Relaxed structures: KNbO3

In KNbO3, one O atom in 18 (next to 1 Nb) was replaced by C or Br. All runs used one cell of 30 atoms, in which the atoms and the lattice relaxed.

C substituting for O (next to 1 Nb) in KNbO3 (P4mm), 1 in 18, spin-polarized, relaxed in PBEsol (doubtful: the cells may differ in a second way, such as a distortion that only some of them made, so their differences needn't come from the stated change):
30
Lattice="4.0214 4.027 4.0235 4.0373 -4.0419 -4.0245 -0.0063 4.0291 -8.0429" pbc="T T T"
Nb 2.11 1.91 -10.036
O 3.982 2.029 -9.978
K 4.052 -0.052 -8.003
O 1.975 2.066 -7.992
K 0.026 3.982 -7.984
K 4.056 3.987 -7.987
O 5.95 2.088 -7.917
O 3.988 -2.003 -6.005
O 1.984 0.029 -5.993
O 6.022 0.029 -6.005
Nb 2.095 1.915 -6.04
Nb 6.124 1.901 -5.962
O 3.975 2.029 -5.963
O 1.986 4.076 -5.976
O 6.008 4.068 -5.947
Nb 2.106 5.945 -5.871
O 3.983 6.069 -5.948
K 4.038 -0.027 -4.001
O 6.004 2.013 -3.954
O 1.921 2.091 -4.046
K 4.078 3.974 -3.977
Nb 2.109 1.908 -2.085
O 1.991 0.035 -1.992
Nb 6.136 1.906 -1.976
O 3.989 2.03 -1.986
O 3.965 6.069 -1.97
O 6.022 0.035 -1.927
C 1.93 2.101 0.048
K 4.074 3.989 0.027
O 6.012 2.031 0.065

C substituting for O (next to 1 Nb) in KNbO3 (P4mm), 1 in 18, spin-polarized, relaxed in r2SCAN (doubtful: the cells may differ in a second way, such as a distortion that only some of them made, so their differences needn't come from the stated change):
30
Lattice="4.0454 4.0466 4.0311 4.0685 -4.0677 -4.033 -0.0086 4.0525 -8.0597" pbc="T T T"
Nb 2.134 1.916 -10.053
O 3.995 2.036 -9.994
K 4.083 -0.058 -8.02
O 1.983 2.084 -8.007
K 0.027 4.005 -7.998
K 4.084 4.008 -8.002
O 5.986 2.104 -7.934
Nb 2.122 1.914 -6.051
O 4.003 -2.02 -6.028
O 1.998 0.039 -6.009
O 6.063 0.035 -6.028
Nb 6.179 1.899 -5.973
O 3.988 2.035 -5.979
O 1.998 4.108 -5.976
O 6.047 4.1 -5.961
O 3.994 6.099 -5.954
Nb 2.129 5.966 -5.872
O 1.93 2.098 -4.058
K 4.07 -0.034 -4.011
O 6.038 2.021 -3.968
K 4.11 3.991 -3.985
Nb 2.138 1.908 -2.097
O 2.005 0.044 -2.001
Nb 6.19 1.9 -1.979
O 4.003 2.036 -2.001
O 3.974 6.098 -1.977
O 6.063 0.042 -1.926
C 1.938 2.112 0.049
K 4.102 4.004 0.026
O 6.048 2.045 0.064

C substituting for O (next to 1 Nb) in KNbO3 (P4mm), 1 in 18, spin-polarized, relaxed in HSE06 (doubtful: the cells may differ in a second way, such as a distortion that only some of them made, so their differences needn't come from the stated change):
30
Lattice="4.0537 4.0443 4.0135 4.0821 -4.071 -4.015 -0.0119 4.053 -8.0242" pbc="T T T"
Nb 2.152 1.909 -10.003
O 3.986 2.032 -9.948
K 4.099 -0.066 -7.982
O 1.982 2.089 -7.973
K 0.035 4.006 -7.958
K 4.095 4.007 -7.964
O 5.996 2.106 -7.897
O 3.998 -2.027 -6.005
O 6.08 0.042 -6.005
O 2.003 0.05 -5.987
Nb 2.139 1.905 -6.023
O 3.98 2.028 -5.955
Nb 6.206 1.886 -5.94
O 2.002 4.12 -5.944
O 6.06 4.112 -5.937
O 3.986 6.095 -5.924
Nb 2.145 5.958 -5.838
K 4.094 -0.047 -3.993
O 6.048 2.021 -3.956
O 1.929 2.098 -4.041
K 4.127 3.985 -3.966
Nb 2.153 1.898 -2.093
O 2.01 0.053 -2
Nb 6.214 1.888 -1.962
O 3.997 2.028 -1.999
O 3.965 6.092 -1.969
O 6.079 0.05 -1.918
C 1.945 2.107 0.049
K 4.112 3.992 0.027
O 6.06 2.046 0.058

Br substituting for O (next to 1 Nb) in KNbO3 (P4mm), 1 in 18, relaxed in PBEsol:
30
Lattice="3.9708 3.9198 4.3655 3.9708 -3.9198 -4.3655 0 3.9614 -8.7708" pbc="T T T"
O 3.975 2.027 -10.628
Nb 5.956 2.012 -10.408
K 3.917 0.045 -8.736
K 4.045 3.949 -8.611
K 7.868 3.949 -8.611
O 5.956 2.026 -8.537
O 1.985 2.076 -8.539
O 3.962 -1.971 -6.804
Nb 1.985 2.014 -6.688
O 3.973 1.978 -6.518
Nb 5.956 1.975 -6.442
O 5.956 3.924 -6.369
O 1.985 3.984 -6.346
O 3.967 5.947 -6.263
K 3.778 0.018 -4.564
O 1.985 1.955 -4.452
O 5.956 1.817 -4.392
K 4.025 3.964 -4.37
Nb 1.985 1.972 -2.606
Nb 5.956 1.906 -2.494
O 3.979 1.949 -2.438
O 1.985 3.923 -2.276
Nb 1.985 -1.909 -2.171
O 1.985 0.059 -2.173
O 5.956 3.863 -2.195
O 3.969 5.898 -2.152
O 5.956 0.057 -1.881
K 4.164 3.938 -0.199
Br 1.985 2.067 0.087
O 5.956 1.928 0.378

Br substituting for O (next to 1 Nb) in KNbO3 (P4mm), 1 in 18, relaxed in r2SCAN:
30
Lattice="3.981 3.9255 4.4123 3.981 -3.9255 -4.4123 0 3.9731 -8.8701" pbc="T T T"
O 3.985 2.038 -10.731
Nb 5.972 2.023 -10.515
K 3.929 0.047 -8.834
K 4.061 3.966 -8.71
K 7.882 3.966 -8.71
O 5.972 2.036 -8.641
O 1.991 2.091 -8.609
O 3.971 -1.974 -6.887
Nb 1.991 2.026 -6.769
O 3.982 1.984 -6.592
Nb 5.972 1.985 -6.525
O 5.972 3.928 -6.437
O 1.991 3.995 -6.407
O 3.977 5.963 -6.319
K 3.777 0.014 -4.636
O 5.972 1.815 -4.457
O 1.991 1.955 -4.481
K 4.033 3.972 -4.422
Nb 5.972 1.904 -2.562
Nb 1.991 1.977 -2.641
O 3.991 1.951 -2.474
O 1.991 3.93 -2.314
Nb 1.991 -1.903 -2.187
O 1.991 0.062 -2.186
O 5.972 3.86 -2.238
O 3.98 5.909 -2.18
O 5.972 0.069 -1.897
K 4.185 3.939 -0.224
Br 1.991 2.075 0.098
O 5.972 1.932 0.421

Br substituting for O (next to 1 Nb) in KNbO3 (P4mm), 1 in 18, relaxed in HSE06:
30
Lattice="3.9654 3.8987 4.4509 3.9654 -3.8987 -4.4509 0 3.9563 -8.9568" pbc="T T T"
O 3.972 2.04 -10.805
Nb 5.948 2.032 -10.6
K 3.918 0.054 -8.923
K 4.048 3.963 -8.785
K 7.848 3.963 -8.785
O 5.948 2.041 -8.732
O 1.983 2.089 -8.649
O 3.951 -1.965 -6.981
Nb 1.983 2.023 -6.833
O 3.967 1.977 -6.661
Nb 5.948 1.979 -6.607
O 5.948 3.902 -6.486
O 1.983 3.985 -6.461
O 3.959 5.939 -6.355
K 3.749 -0.001 -4.718
O 5.948 1.796 -4.528
O 1.983 1.933 -4.503
K 4.013 3.953 -4.472
Nb 5.948 1.885 -2.654
Nb 1.983 1.962 -2.678
O 3.98 1.934 -2.53
O 5.948 3.821 -2.286
O 1.983 3.903 -2.347
Nb 1.983 -1.883 -2.177
O 1.983 0.073 -2.18
O 3.964 5.876 -2.21
O 5.948 0.082 -1.925
K 4.182 3.898 -0.267
Br 1.983 2.073 0.108
O 5.948 1.92 0.501
